Relaxed structures from a DFT study of La on Ga's site in Ga2O3 (C2/m)

They can include metastable forms and reference structures, such as a clean host or a free molecule. Learned potentials proposed many of the starting structures, and made any amorphous part.

A periodic cell (Ga31LaO48), relaxed in r2SCAN:
80
Lattice="7.5168 1.5199 -5.6385 -6.1282 7.5993 -0.0024 4.7396 7.5993 5.6432" pbc="T T T"
O 3.413 6.096 -5.304
Ga 5.232 3.114 -4.601
Ga 5.296 6.104 -4.614
O 7.055 3.391 -4.35
O 0.942 7.261 -4.328
Ga 2.132 5.947 -3.957
La 2.013 9.13 -3.951
O 5.097 1.521 -3.46
O 4.885 7.641 -3.467
O 4.817 4.624 -3.424
O 2.615 3.023 -2.22
O 2.582 6.088 -2.178
O 8.706 7.617 -2.201
O 2.576 12.141 -2.219
O 2.773 9.118 -1.907
Ga 5.427 4.559 -1.689
Ga -0.639 6.063 -1.697
Ga 5.373 7.603 -1.685
Ga -0.676 9.125 -1.656
Ga 5.375 10.629 -1.667
O 0.336 4.534 -1.374
O 6.415 6.09 -1.412
O 0.351 7.608 -1.425
O 6.398 9.114 -1.395
O 0.346 10.644 -1.443
O 6.397 12.147 -1.378
Ga 2.265 1.499 -1.124
Ga 8.324 6.068 -1.085
Ga 2.24 4.544 -1.048
Ga 8.317 9.117 -1.036
Ga 2.237 7.581 -0.933
Ga 2.229 10.657 -0.945
O 4.111 4.549 -0.352
O -1.967 6.047 -0.393
O -1.98 9.172 -0.369
O 4.041 13.637 -0.383
O 4.131 7.549 -0.284
O 10.23 9.12 -0.337
O 4.12 10.674 -0.279
O -3.905 7.601 0.119
O 2.046 3.048 0.35
O 8.148 7.597 0.323
O 2.018 12.153 0.349
O 2.04 6.07 0.373
O 8.136 10.615 0.366
O 2.025 9.121 0.46
Ga -2.159 7.601 0.976
Ga 3.854 15.129 1.035
Ga 3.93 6.059 1.069
Ga 3.906 9.116 1.086
Ga -2.216 10.639 1.053
Ga 3.927 12.146 1.076
O -0.324 4.673 1.394
O 5.824 6.05 1.371
O -0.292 7.639 1.356
O 5.805 9.083 1.378
O -0.312 10.642 1.37
O 5.826 12.077 1.412
Ga 6.803 7.569 1.604
Ga 0.711 3.193 1.653
Ga 0.712 6.147 1.677
Ga 0.684 9.148 1.722
Ga 6.808 10.575 1.674
Ga 0.696 12.148 1.653
O 3.559 4.554 2.228
O 3.54 7.58 2.221
O -2.606 9.096 2.182
O 3.46 13.623 2.224
O 3.555 10.628 2.25
O 1.261 15.207 3.317
O 1.15 12.148 3.418
O 1.159 9.122 3.477
Ga 4.024 7.596 3.977
Ga 4.04 10.622 4.022
Ga -2.086 12.175 4.01
O 5.062 9.097 4.274
O -1.067 13.699 4.267
Ga 0.889 13.698 4.503
Ga 0.779 10.66 4.595
O 2.644 10.684 5.259

A periodic cell (Ga31LaO48, charge +2), relaxed in r2SCAN:
80
Lattice="7.5168 1.5199 -5.6385 -6.1282 7.5993 -0.0024 4.7396 7.5993 5.6432" pbc="T T T"
O 3.408 6.097 -5.288
Ga 5.343 3.076 -4.6
Ga 5.254 6.12 -4.587
O 7.202 3.173 -4.305
O 1.262 7.714 -4.196
Ga 2.152 6.019 -3.946
La 2.786 9.582 -3.484
O 4.917 1.54 -3.448
O 4.908 4.605 -3.435
O 4.815 7.732 -3.441
O 1.161 8.139 -2.766
O 2.601 3.007 -2.235
O 2.519 5.993 -2.157
O 8.794 7.617 -2.173
O 2.531 12.136 -2.222
Ga 5.427 4.546 -1.682
Ga 5.437 7.597 -1.694
Ga -0.6 9.042 -1.719
Ga 5.523 10.638 -1.656
Ga -0.68 6.011 -1.614
O 0.37 10.618 -1.458
O 0.306 4.487 -1.368
O 6.434 6.08 -1.398
O 6.47 12.163 -1.395
O 6.456 9.096 -1.343
Ga 2.251 1.481 -1.144
Ga 8.353 6.138 -1.057
Ga 2.213 4.448 -1.041
Ga 8.376 9.155 -1.047
Ga 2.048 7.377 -0.902
O 0.12 7.505 -0.871
Ga 2.096 10.868 -0.748
O 3.986 7.651 -0.484
O 4.024 10.58 -0.503
O 4.107 4.551 -0.358
O -1.954 9.181 -0.392
O -2.034 6.027 -0.348
O 10.253 9.12 -0.346
O 4.122 13.676 -0.323
O -3.934 7.634 0.162
O 2 9.138 0.236
O 8.177 7.6 0.329
O 8.192 10.649 0.339
O 2.035 3.021 0.393
O 2.042 5.995 0.429
O 2.044 12.29 0.459
Ga -2.003 7.612 0.844
Ga 3.939 9.115 0.97
Ga -2.173 10.647 1.012
Ga 3.896 15.261 1.019
Ga 3.918 6.05 1.069
Ga 3.978 12.233 1.108
O 5.799 6.12 1.334
O 5.821 9.135 1.317
O -0.245 10.67 1.322
O 5.865 12.142 1.337
O -0.373 4.724 1.417
Ga 0.59 3.213 1.603
Ga 6.822 7.625 1.601
O -0.279 7.662 1.615
Ga 6.861 10.616 1.64
Ga 0.728 6.148 1.737
Ga 0.755 9.175 1.686
Ga 0.637 12.222 1.73
O 3.563 10.652 2.13
O 3.612 4.533 2.216
O 3.548 7.614 2.153
O -2.518 9.101 2.191
O 3.735 13.765 2.238
O 1.229 15.172 3.333
O 1.26 9.157 3.439
O 1.2 12.19 3.449
Ga 4.017 10.592 3.939
Ga 4.047 7.6 3.95
Ga -2.074 12.151 3.99
O 5.063 9.105 4.185
O -1.107 13.68 4.326
Ga 0.854 10.662 4.609
Ga 0.818 13.715 4.562
O 2.711 10.677 5.277

A periodic cell (Ga31LaO48, charge +4), relaxed in r2SCAN:
80
Lattice="7.5168 1.5199 -5.6385 -6.1282 7.5993 -0.0024 4.7396 7.5993 5.6432" pbc="T T T"
O 3.432 6.026 -5.316
Ga 5.245 3.1 -4.674
Ga 5.351 5.988 -4.741
O 7.138 3.268 -4.471
O 1.011 7.487 -4.339
Ga 2.097 6.059 -3.985
O 3.617 7.916 -3.657
O 4.891 4.604 -3.471
O 5.122 1.562 -3.439
O 4.991 7.619 -3.401
La 1.665 9.26 -3.242
O 2.649 3.095 -2.278
O 2.493 6.151 -2.15
O 2.484 12.078 -2.2
O 8.706 7.607 -2.132
Ga 5.379 4.565 -1.71
Ga -0.672 6.093 -1.669
Ga 5.4 10.657 -1.668
Ga -0.867 9.153 -1.624
Ga 5.41 13.69 -1.596
O 0.321 7.698 -1.454
O 0.317 10.606 -1.472
O 0.305 4.561 -1.366
O 6.415 6.061 -1.379
Ga 5.48 7.601 -1.424
O 6.423 9.137 -1.41
O 6.396 12.158 -1.382
Ga 2.143 1.679 -1.172
Ga 2.221 4.556 -1.073
Ga 8.317 6.108 -1.022
Ga 8.335 9.144 -1.016
Ga 2.086 7.411 -0.731
Ga 2.117 10.862 -0.721
O 4.088 4.575 -0.35
O 3.993 7.661 -0.369
O 4.016 10.592 -0.409
O -1.991 6.117 -0.327
O -2.151 9.128 -0.349
O 10.21 9.133 -0.346
O 4.033 13.63 -0.344
O 1.979 9.145 0.243
O 2.025 3.046 0.329
O 8.146 10.639 0.326
O 8.134 7.628 0.405
O 2.018 5.997 0.469
O 1.98 12.271 0.457
O -3.971 7.202 0.784
Ga -2.001 7.714 0.931
Ga 3.881 15.172 1.007
Ga 3.947 9.136 1.06
Ga -2.251 10.673 1.097
Ga 3.931 12.229 1.132
Ga 3.914 6.059 1.155
O -0.198 7.638 1.326
O -0.318 10.658 1.307
O -0.347 4.654 1.433
O 5.795 6.15 1.386
O 5.836 9.113 1.374
O 5.812 12.155 1.39
Ga 0.684 3.159 1.632
Ga 6.812 10.65 1.609
Ga 0.721 9.19 1.689
Ga 0.59 12.21 1.713
Ga 0.697 6.105 1.778
Ga 6.847 7.619 1.758
O 3.5 7.628 2.196
O -2.59 9.071 2.185
O 3.521 10.654 2.161
O 3.493 13.718 2.249
O 3.53 4.549 2.26
O 1.183 9.128 3.432
O 1.171 12.165 3.428
O 1.142 15.229 3.576
Ga 4.021 10.655 3.932
Ga 4.013 7.607 3.98
O 5.033 9.134 4.202
O -1.094 13.696 4.256
Ga 0.775 10.639 4.558
Ga 0.802 13.608 4.6
O 2.671 10.66 5.203

A periodic cell (Ga31LaO48, charge +1, atomic moments summing to 0.9 μB), relaxed in r2SCAN:
80
Lattice="7.5168 1.5199 -5.6385 -6.1282 7.5993 -0.0024 4.7396 7.5993 5.6432" pbc="T T T"
O 3.421 6.094 -5.311
Ga 5.23 3.095 -4.627
Ga 5.3 6.104 -4.624
O 7.088 3.354 -4.378
O 0.973 7.307 -4.364
Ga 2.14 5.943 -3.973
La 2.122 9.136 -3.892
O 5.097 1.525 -3.471
O 4.87 7.645 -3.475
O 4.867 4.605 -3.435
O 2.614 3.025 -2.235
O 2.581 6.095 -2.194
O 8.71 7.615 -2.205
O 2.564 12.133 -2.223
O 2.797 9.119 -1.863
Ga 5.435 4.555 -1.682
Ga -0.629 6.07 -1.69
Ga 5.375 7.598 -1.691
Ga -0.676 9.123 -1.669
Ga 5.377 10.63 -1.675
O 0.371 7.616 -1.453
O 0.358 10.636 -1.463
O 0.338 4.537 -1.376
O 6.414 6.09 -1.41
O 6.394 9.112 -1.409
O 6.401 12.145 -1.395
Ga 2.268 1.501 -1.141
Ga 2.243 4.538 -1.062
Ga 8.321 6.075 -1.088
Ga 8.307 9.116 -1.048
Ga 2.229 7.558 -0.9
Ga 2.216 10.679 -0.91
O 4.109 4.544 -0.361
O -1.969 6.056 -0.4
O -1.983 9.157 -0.381
O 4.043 13.644 -0.382
O 4.126 7.55 -0.291
O 10.222 9.12 -0.344
O 4.115 10.675 -0.289
O -3.919 7.595 0.106
O 2.048 3.039 0.338
O 8.142 7.599 0.315
O 2.041 6.057 0.372
O 8.132 10.619 0.353
O 2.018 12.169 0.359
O 2.028 9.122 0.46
Ga -2.142 7.598 0.965
Ga -2.218 10.632 1.045
Ga 3.849 15.154 1.013
Ga 3.93 6.051 1.068
Ga 3.91 9.116 1.087
Ga 3.932 12.152 1.071
O -0.281 7.634 1.337
O -0.325 4.667 1.39
O 5.814 6.047 1.379
O 5.801 9.087 1.377
O -0.315 10.635 1.351
O 5.828 12.087 1.397
Ga 0.726 3.202 1.644
Ga 6.795 7.569 1.59
Ga 0.712 6.14 1.679
Ga 0.685 9.146 1.722
Ga 6.806 10.578 1.658
Ga 0.681 12.143 1.651
O 3.549 4.544 2.219
O 3.549 7.577 2.222
O -2.626 9.081 2.172
O 3.56 10.636 2.241
O 3.516 13.652 2.214
O 1.247 15.202 3.308
O 1.163 12.145 3.41
O 1.166 9.121 3.472
Ga 4.022 7.594 3.979
Ga 4.038 10.631 4.009
Ga -2.099 12.162 3.996
O 5.054 9.102 4.295
O -1.078 13.685 4.29
Ga 0.889 13.692 4.485
Ga 0.783 10.654 4.589
O 2.654 10.678 5.259

A periodic cell (Ga31LaO48, charge +3, atomic moments summing to 0.9 μB), relaxed in r2SCAN:
80
Lattice="7.5168 1.5199 -5.6385 -6.1282 7.5993 -0.0024 4.7396 7.5993 5.6432" pbc="T T T"
O 3.41 6.115 -5.28
Ga 5.343 3.084 -4.609
Ga 5.255 6.122 -4.59
O 7.205 3.159 -4.297
O 1.194 7.674 -4.057
Ga 2.183 6 -3.924
O 4.898 1.548 -3.456
La 2.803 9.614 -3.457
O 4.901 4.611 -3.436
O 4.828 7.741 -3.438
O 1.145 8.183 -2.698
O 2.608 3.009 -2.224
O 8.793 7.623 -2.174
O 2.537 12.123 -2.229
O 2.53 6.019 -2.135
Ga 5.425 4.568 -1.682
Ga 5.468 7.602 -1.694
Ga -0.688 9.127 -1.721
Ga -0.727 5.959 -1.637
Ga 5.535 10.652 -1.64
O 0.362 10.633 -1.456
O 0.309 4.485 -1.365
O 6.447 6.082 -1.398
O 6.492 9.109 -1.438
O 6.477 12.175 -1.383
Ga 2.226 1.486 -1.129
Ga 8.357 6.134 -1.056
Ga 2.218 4.45 -1.031
O 0.168 7.515 -1.005
Ga 8.382 9.16 -1.04
Ga 2.152 7.381 -0.846
Ga 2.097 10.871 -0.749
O 4.042 7.657 -0.465
O 4.034 10.584 -0.503
O -1.971 9.17 -0.376
O 4.112 4.549 -0.35
O -2.029 6.047 -0.347
O 10.254 9.12 -0.337
O 4.12 13.686 -0.314
O -3.959 7.634 0.189
O 2.018 9.126 0.208
O 8.159 7.605 0.32
O 8.194 10.656 0.33
O 2.034 3.012 0.402
O 2.062 5.988 0.435
O 2.05 12.288 0.455
Ga -2.042 7.603 0.865
Ga 3.966 9.121 0.982
Ga -2.167 10.652 1.021
Ga 3.855 15.261 1.017
Ga 3.942 6.036 1.095
Ga 3.986 12.231 1.099
O -0.203 7.644 1.341
O 5.847 9.143 1.281
O -0.236 10.671 1.319
O -0.375 4.725 1.417
O 5.814 6.113 1.353
O 5.871 12.147 1.361
Ga 0.579 3.213 1.6
Ga 6.822 7.626 1.616
Ga 6.876 10.62 1.647
Ga 0.75 6.124 1.742
Ga 0.772 9.184 1.665
Ga 0.657 12.219 1.737
O 3.562 10.653 2.126
O 3.61 4.525 2.231
O 3.557 7.614 2.152
O -2.488 9.086 2.191
O 3.695 13.76 2.233
O 1.246 9.147 3.419
O 1.226 15.182 3.351
O 1.214 12.196 3.46
Ga 4.017 10.588 3.934
Ga 4.04 7.596 3.954
Ga -2.069 12.158 4.004
O 5.057 9.103 4.179
O -1.112 13.686 4.355
Ga 0.857 10.662 4.603
Ga 0.807 13.719 4.566
O 2.712 10.68 5.273

A periodic cell (Ga31LaO48), relaxed in r2SCAN:
80
Lattice="7.5168 1.5199 -5.6385 -6.1282 7.5993 -0.0024 4.7396 7.5993 5.6432" pbc="T T T"
O 3.414 6.055 -5.293
Ga 5.291 2.99 -4.62
Ga 5.323 5.969 -4.596
O 7.196 3.06 -4.283
O 1.056 7.563 -4.273
Ga 8.225 4.558 -3.977
Ga 2.089 6.064 -3.993
Ga 1.994 9.11 -4.02
O 4.939 1.488 -3.457
O 4.938 4.458 -3.443
O 4.797 7.2 -3.236
O 2.604 9.103 -2.271
O 2.542 3.045 -2.231
O 2.479 6.074 -2.211
O 2.522 12.162 -2.198
O 8.741 7.567 -2.148
Ga 5.456 4.522 -1.689
Ga -0.711 6.054 -1.681
Ga -0.731 9.13 -1.685
Ga 5.441 7.497 -1.557
O 6.377 9.118 -1.597
Ga 5.444 10.741 -1.566
O 0.287 4.544 -1.383
O 0.25 7.601 -1.366
O 0.327 10.607 -1.399
O 6.46 6.017 -1.293
O 6.458 12.225 -1.32
Ga 2.186 1.536 -1.056
Ga 2.201 4.555 -1.073
Ga 2.183 7.599 -1.074
Ga 8.328 9.119 -1.073
Ga 2.231 10.63 -1.084
Ga 8.347 6.051 -1.013
O 4.124 4.591 -0.38
O -2.059 5.905 -0.413
O 10.225 9.107 -0.357
O -2.066 9.296 -0.416
O 4.096 13.657 -0.352
O 4.089 7.617 -0.328
O 4.105 10.652 -0.319
O -4.269 7.6 0.248
O 2.012 3.073 0.331
O 2.095 6.049 0.298
O 8.148 7.611 0.337
O 2.097 9.16 0.28
O 8.13 10.605 0.324
O 2.04 12.145 0.363
Ga 3.95 6.127 1.02
Ga 3.944 9.132 1.042
Ga -2.204 10.755 1.017
Ga 3.909 15.176 1.026
Ga 3.904 12.154 1.067
La -2.131 7.596 1.347
O 5.853 9.109 1.301
O -0.27 4.59 1.413
O 5.84 6.108 1.391
O 0.102 7.603 1.396
O -0.276 10.622 1.385
O 5.809 12.148 1.381
Ga 0.9 6.01 1.699
Ga 6.863 7.609 1.685
Ga 0.89 9.201 1.68
Ga 6.82 10.641 1.653
Ga 0.692 12.172 1.65
O 3.543 4.66 2.184
O 3.524 7.629 2.198
O 3.523 10.626 2.21
O 3.53 13.674 2.196
O -2.717 9.518 2.388
O 1.165 12.155 3.415
O 1.22 15.207 3.442
O 1.217 9.152 3.474
Ga 4.035 7.603 3.966
Ga 4.023 10.639 3.977
Ga -2.11 12.175 3.951
O 5.03 9.127 4.2
O -1.103 13.681 4.228
Ga 0.83 10.665 4.604
Ga 0.803 13.667 4.579
O 2.707 10.601 5.3

A periodic cell (Ga31LaO48, charge +2), relaxed in r2SCAN:
80
Lattice="7.5168 1.5199 -5.6385 -6.1282 7.5993 -0.0024 4.7396 7.5993 5.6432" pbc="T T T"
O 3.577 6.229 -5.262
Ga 5.257 2.945 -4.646
Ga 5.309 5.819 -4.355
O 1.035 7.513 -4.301
O 7.137 3.036 -4.237
Ga 8.228 4.505 -4.002
Ga 2.15 6.068 -4.015
Ga 1.918 9.076 -4.029
O 4.91 1.434 -3.513
O 4.869 4.33 -3.34
O 4.911 7.165 -3.146
O 2.718 9.12 -2.337
O 2.582 2.98 -2.155
O 2.594 6.017 -2.229
O 8.637 7.564 -2.212
O 2.492 12.117 -2.223
Ga -0.49 6.137 -1.833
Ga -0.564 9.026 -1.834
Ga 5.433 4.443 -1.591
O 6.385 9.131 -1.56
Ga 5.395 13.718 -1.623
Ga 5.543 7.473 -1.456
O 0.515 7.607 -1.529
Ga 5.561 10.786 -1.393
O 0.286 4.585 -1.315
O 6.459 5.929 -1.277
O 0.289 10.521 -1.308
O 6.519 12.322 -1.199
Ga 2.042 1.478 -1.098
Ga 2.248 4.54 -1.051
Ga 8.34 6.025 -1.066
Ga 2.348 7.588 -1.111
Ga 8.328 9.125 -1.118
Ga 2.253 10.611 -1.079
O -1.988 6.832 -0.765
O -1.999 8.344 -0.758
O 10.186 9.097 -0.392
O 4.053 13.64 -0.363
O 4.101 4.505 -0.294
O 4.131 7.613 -0.301
O 4.111 10.672 -0.291
O -4.334 7.614 0.24
O 2.09 6.037 0.305
O 8.106 7.6 0.283
O 2.104 9.146 0.277
O 8.13 10.633 0.321
O 2.041 12.123 0.35
O 2.142 2.906 0.388
Ga 3.868 15.147 0.953
Ga 3.913 6.176 1.077
Ga 3.919 9.183 1.08
Ga 3.908 12.153 1.059
O -0.295 4.529 1.345
O -0.079 7.609 1.304
O 5.831 9.173 1.267
Ga -2.21 10.906 1.259
O 5.801 6.065 1.363
O -0.302 10.656 1.409
O 5.845 12.155 1.44
Ga 0.787 6.042 1.63
La -2.361 7.645 1.574
Ga 6.774 7.615 1.569
Ga 0.812 9.161 1.625
Ga 6.867 10.639 1.702
Ga 0.737 12.185 1.661
O 3.516 7.68 2.205
O 3.504 10.678 2.236
O 3.515 13.674 2.161
O 3.452 4.768 2.286
O -2.599 9.628 2.557
O 6.999 7.634 3.345
O 1.174 9.178 3.432
O 1.239 12.239 3.451
Ga 4.016 7.641 3.956
Ga 3.967 10.716 3.994
O 4.919 9.199 4.291
O -1.166 13.707 4.274
Ga 0.704 13.747 4.52
Ga 0.882 10.702 4.589
O 2.685 10.657 5.356

A periodic cell (Ga31LaO48, charge +1, atomic moments summing to 0.9 μB), relaxed in r2SCAN:
80
Lattice="7.5168 1.5199 -5.6385 -6.1282 7.5993 -0.0024 4.7396 7.5993 5.6432" pbc="T T T"
O 3.419 6.062 -5.299
Ga 5.279 2.989 -4.623
Ga 5.319 5.952 -4.618
O 7.179 3.063 -4.283
O 1.04 7.556 -4.284
Ga 8.208 4.559 -4.004
Ga 2.074 6.061 -4.021
Ga 1.957 9.107 -4.011
O 4.926 1.494 -3.45
O 4.924 4.463 -3.45
O 4.771 7.157 -3.201
O 2.623 9.111 -2.279
O 2.56 3.046 -2.22
O 2.521 6.09 -2.234
O 8.718 7.572 -2.172
O 2.551 12.15 -2.224
Ga 5.45 4.511 -1.7
Ga -0.722 6.071 -1.671
Ga -0.734 9.122 -1.677
O 6.366 9.118 -1.617
Ga 5.463 7.485 -1.507
Ga 5.464 10.751 -1.508
O 0.297 4.564 -1.38
O 0.276 7.603 -1.409
O 0.328 10.605 -1.4
O 6.476 5.997 -1.317
O 6.462 12.245 -1.319
Ga 2.212 4.563 -1.073
Ga 2.192 7.615 -1.069
Ga 8.334 9.118 -1.079
Ga 2.232 10.624 -1.075
Ga 2.186 1.533 -1.048
Ga 8.359 6.058 -1.018
O 4.122 4.601 -0.39
O -2.059 5.939 -0.378
O 10.217 9.105 -0.355
O -2.06 9.271 -0.381
O 4.092 13.659 -0.354
O 4.088 7.62 -0.322
O 4.098 10.654 -0.31
O 2.018 3.073 0.331
O 2.087 6.06 0.289
O -4.298 7.602 0.258
O 8.139 7.611 0.329
O 2.088 9.155 0.284
O 8.126 10.61 0.312
O 2.038 12.144 0.346
Ga 3.942 6.135 1.033
Ga -2.197 10.776 0.999
Ga 3.89 15.177 1.038
Ga 3.937 9.136 1.06
Ga 3.9 12.159 1.073
O 0.034 7.604 1.334
O 5.856 9.114 1.295
O -0.289 4.587 1.405
O 5.841 6.11 1.374
La -2.225 7.599 1.422
O -0.289 10.637 1.388
O 5.807 12.139 1.391
Ga 0.702 12.179 1.647
Ga 0.865 6.027 1.674
Ga 6.861 7.612 1.694
Ga 0.853 9.188 1.661
Ga 6.834 10.638 1.662
O 3.531 4.659 2.183
O 3.52 7.632 2.202
O 3.522 10.634 2.212
O 3.511 13.673 2.204
O -2.739 9.566 2.428
O 1.183 12.169 3.414
O 1.223 15.21 3.45
O 1.189 9.141 3.453
Ga 4.028 7.613 3.972
Ga 4.038 10.649 3.97
Ga -2.113 12.193 3.951
O 5.036 9.133 4.197
O -1.101 13.693 4.218
Ga 0.839 10.662 4.582
Ga 0.796 13.674 4.584
O 2.707 10.6 5.279

A periodic cell (Ga63LaO96), relaxed in r2SCAN:
160
Lattice="0 -12.1589 0 10.8679 0 5.6456 -2.7772 -6.0795 11.2817" pbc="T T T"
O -0.318 -10.602 1.384
O -0.282 -7.589 1.387
O -0.282 -4.564 1.384
O -0.319 -1.548 1.384
Ga 0.608 -12.155 1.638
Ga 0.723 -9.106 1.673
Ga 0.728 -6.077 1.665
Ga 0.72 -3.045 1.67
O 3.582 -7.531 2.207
O 3.585 -4.622 2.208
O 3.426 -10.244 2.412
O 3.425 -1.909 2.416
O 1.225 -12.157 3.392
O 1.187 -6.076 3.443
O 1.126 -9.105 3.459
O 1.12 -3.048 3.458
Ga 4.051 -7.581 3.972
Ga 4.054 -4.575 3.976
O 5.003 -12.155 4.077
Ga 4.057 -10.539 4.103
Ga 4.056 -1.613 4.106
O 5.091 -9.058 4.349
O 5.064 -6.078 4.283
O 5.091 -3.094 4.353
Ga 0.824 -13.673 4.585
Ga 6.962 -12.156 4.587
Ga 0.825 -10.641 4.583
Ga 6.982 -9.087 4.63
Ga 0.818 -7.59 4.604
Ga 6.968 -6.078 4.607
Ga 0.82 -4.562 4.603
Ga 6.982 -3.069 4.632
O 2.699 -13.673 5.343
O 8.848 -12.155 5.298
O 2.696 -10.639 5.338
O 8.849 -9.105 5.31
O 2.715 -7.604 5.282
O 8.845 -6.078 5.301
O 2.715 -4.546 5.283
O 8.849 -3.051 5.309
O 0.648 -12.156 5.981
O 6.762 -10.652 5.995
O 0.651 -9.116 5.998
O 6.8 -7.588 6.012
O 0.665 -6.075 5.997
O 6.799 -4.568 6.014
O 0.65 -3.032 5.999
O 6.764 -1.501 5.997
Ga 2.517 -12.157 6.718
Ga 8.654 -10.63 6.691
Ga 2.525 -9.113 6.704
Ga 8.685 -7.592 6.705
Ga 2.548 -6.076 6.681
Ga 8.684 -4.566 6.705
Ga 2.525 -3.042 6.704
Ga 8.654 -1.523 6.692
O -1.687 -13.667 7.002
O 4.45 -12.153 6.97
O -1.687 -10.637 7.001
O 4.441 -9.119 7.036
O -1.655 -7.583 7.017
O 4.448 -6.073 7.017
O -1.656 -4.562 7.017
O 4.44 -3.028 7.039
Ga -0.689 -15.181 7.295
Ga 5.444 -13.669 7.317
Ga -0.689 -12.152 7.292
Ga 5.443 -10.635 7.317
Ga -0.688 -9.122 7.293
Ga 5.447 -7.594 7.296
Ga -0.648 -6.071 7.321
Ga 5.446 -4.552 7.299
O 8.308 -12.156 7.846
O 2.183 -7.592 7.843
O 2.181 -4.562 7.843
O 2.169 -13.677 7.868
O 2.168 -10.636 7.867
O 8.293 -9.115 7.852
O 8.314 -6.079 7.856
O 8.295 -3.041 7.852
O -0.238 -15.171 9.062
O 5.939 -13.664 9.076
O -0.212 -12.154 9.063
O 5.939 -10.647 9.076
O -0.238 -9.138 9.06
O 5.921 -7.589 9.067
O -0.166 -6.073 9.086
O 5.928 -4.563 9.067
Ga 2.673 -13.68 9.629
Ga 8.772 -12.159 9.622
Ga 2.673 -10.637 9.627
Ga 8.811 -9.128 9.61
Ga 2.661 -7.623 9.615
Ga 8.792 -6.08 9.62
Ga 2.658 -4.531 9.614
Ga 8.812 -3.032 9.611
O 3.683 -15.187 9.906
O 9.792 -13.66 9.902
O 3.669 -12.157 9.895
O 9.792 -10.656 9.9
O 3.682 -9.127 9.908
O 9.78 -7.597 9.92
O 3.625 -6.076 9.931
O 9.781 -4.562 9.92
Ga -0.588 -16.695 10.222
Ga 5.595 -15.19 10.22
Ga -0.588 -13.665 10.225
Ga 5.569 -12.157 10.245
Ga -0.59 -10.643 10.223
Ga 5.594 -9.122 10.22
Ga -0.585 -7.614 10.218
Ga 5.56 -6.075 10.231
O 1.301 -16.54 10.87
O 7.485 -15.177 10.919
O 1.327 -13.645 10.921
O 7.449 -12.156 10.929
O 1.328 -10.667 10.922
O 7.485 -9.137 10.917
O 1.3 -7.771 10.868
O 7.465 -6.078 10.923
O -0.919 -6.078 11.539
O -0.754 -15.163 11.623
O 5.399 -13.676 11.632
O -0.744 -12.153 11.614
O 5.4 -10.634 11.631
O -0.754 -9.149 11.623
O 5.473 -7.639 11.594
O 5.471 -4.515 11.593
Ga 1.161 -15.095 12.315
Ga 7.28 -13.673 12.322
Ga 1.168 -12.155 12.303
Ga 7.28 -10.638 12.321
Ga 1.16 -9.215 12.317
Ga 7.33 -7.596 12.303
Ga 7.329 -4.557 12.305
O 3.087 -12.153 12.649
La 1.221 -6.076 12.634
O 3.098 -15.214 12.691
O 3.097 -9.094 12.694
O 3.461 -6.076 12.693
Ga 4.257 -16.64 12.984
Ga 4.079 -13.668 12.954
Ga 4.08 -10.639 12.953
Ga 4.26 -7.67 12.986
O 6.908 -15.202 13.471
O 6.91 -12.155 13.478
O 6.907 -9.108 13.47
O 6.909 -6.078 13.469
O 4.568 -13.668 14.725
O 4.563 -10.646 14.724
O 4.588 -16.683 14.779
O 4.59 -7.63 14.781
Ga 7.377 -9.123 15.25
Ga 7.378 -15.189 15.251
Ga 7.375 -12.157 15.254
Ga 7.393 -6.078 15.25
O 8.375 -16.704 15.511
O 8.373 -13.671 15.535
O 8.372 -10.641 15.534
O 8.375 -7.61 15.511

A periodic cell (Ga31LaO48), relaxed in HSE06:
80
Lattice="7.5168 1.5199 -5.6385 -6.1282 7.5993 -0.0024 4.7396 7.5993 5.6432" pbc="T T T"
O 3.413 6.051 -5.284
Ga 5.298 2.99 -4.618
Ga 5.326 5.968 -4.599
O 7.204 3.056 -4.281
O 1.061 7.561 -4.274
Ga 8.223 4.553 -3.976
Ga 2.086 6.063 -3.99
Ga 1.99 9.105 -4.019
O 4.961 1.488 -3.46
O 4.961 4.461 -3.443
O 4.82 7.211 -3.245
O 2.586 9.099 -2.269
O 2.523 3.049 -2.226
O 2.468 6.074 -2.207
O 2.51 12.158 -2.196
O 8.719 7.569 -2.148
Ga 5.459 4.524 -1.687
Ga -0.711 6.056 -1.681
Ga -0.724 9.131 -1.687
Ga 5.439 7.497 -1.56
O 6.365 9.118 -1.597
Ga 5.442 10.742 -1.568
O 0.279 4.546 -1.382
O 0.243 7.601 -1.361
O 0.32 10.609 -1.398
O 6.454 6.02 -1.295
O 6.449 12.224 -1.318
Ga 2.18 1.538 -1.055
Ga 2.194 4.558 -1.066
Ga 2.176 7.597 -1.071
Ga 8.324 9.12 -1.07
Ga 2.223 10.626 -1.082
Ga 8.343 6.051 -1.015
O 4.124 4.589 -0.384
O -2.062 5.907 -0.423
O 10.225 9.108 -0.363
O -2.066 9.292 -0.429
O 4.095 13.659 -0.363
O 4.088 7.613 -0.331
O 4.103 10.652 -0.326
O 2.012 3.074 0.34
O 2.098 6.051 0.313
O -4.269 7.599 0.256
O 8.149 7.613 0.345
O 2.099 9.159 0.291
O 8.133 10.604 0.334
O 2.044 12.148 0.369
Ga 3.957 6.127 1.024
Ga 3.95 9.132 1.043
Ga -2.198 10.752 1.011
Ga 3.911 15.173 1.027
Ga 3.912 12.155 1.064
La -2.136 7.595 1.313
O 5.858 9.112 1.308
O -0.262 4.584 1.411
O 5.85 6.107 1.389
O 0.096 7.603 1.402
O -0.266 10.622 1.382
O 5.818 12.146 1.381
Ga 0.692 12.171 1.649
Ga 0.89 6.011 1.699
Ga 6.858 7.611 1.683
Ga 0.885 9.197 1.683
Ga 6.822 10.64 1.655
O 3.568 4.655 2.183
O 3.543 7.63 2.198
O 3.543 10.628 2.208
O 3.55 13.671 2.194
O -2.694 9.508 2.379
O 1.146 12.157 3.416
O 1.198 15.21 3.44
O 1.198 9.152 3.477
Ga 4.039 7.606 3.967
Ga 4.026 10.641 3.976
Ga -2.102 12.178 3.952
O 5.022 9.129 4.207
O -1.108 13.685 4.23
Ga 0.822 10.666 4.603
Ga 0.799 13.67 4.578
O 2.704 10.603 5.291
